Crystal record: GeZrTiO6 (P3m1)

GeZrTiO6 was built from HfZrTiO6 (P3m1; itself made from HfO2 by substitution) by replacing Hf by Ge.

Method
PBE: plane-wave DFT (VASP), gave the structure
SevenNet-0: machine-learned potential, relaxed for itself
r2SCAN: meta-GGA DFT (VASP), at the PBE geometry

Computing times, on virtual CPUs of a shared server
Method | k-points | One run
PBE (VASP) | 11×11×4 | 3.4 min on 1 CPU
r2SCAN (VASP) | 11×11×4 | 4 min on 2 CPUs
SevenNet-0 | n/a | under 1 s on 1 CPU
One run is the wall time to compute the 9-atom cell from scratch, at fixed geometry with those k-points, plus any analysis of its bands, orbitals and charges, which differs between methods.

A machine-learned potential finds that this structure, once disturbed, distorts and gains at least 292 meV per atom. In PBE, the conduction edge lies off the points of symmetry and was only roughly located, which at times puts the electron mass 10% or more off.

Structure
The crystal is trigonal (P3m1). Its primitive cell in JSON:
{"lattice_angstrom": [[3.5296, 0.0, 0.0], [-1.7648, 3.0567, 0.0], [0.0, 0.0, 8.3956]], "species": ["O", "O", "O", "O", "O", "O", "Ti", "Zr", "Ge"], "fractional": [[0.0, 0.0, 0.7344], [0.6667, 0.3333, 0.9131], [0.6667, 0.3333, 0.4201], [0.3333, 0.6667, 0.5727], [0.3333, 0.6667, 0.1013], [0.0, 0.0, 0.271], [0.6667, 0.3333, 0.6492], [0.0, 0.0, 0.998], [0.3333, 0.6667, 0.3402]]}

Stability
At 0 K, SevenNet-0 finds it unstable, with imaginary vibration at the zone centre (down to 104i cm⁻¹).

Properties
Property | Method and value
Band gap (eV) | PBE gives 1.57, r2SCAN gives 1.94
Formation energy (eV/atom) | PBE gives −2.353, SevenNet-0 gives −2.391
Volume per atom (Å³) | PBE gives 10.06, SevenNet-0 gives 10.09
Harmonic-mean electron mass (m_e) | PBE gives 1.559

In PBE the gap is indirect; the valence edge is mainly O p; the conduction edge is mainly Ti d.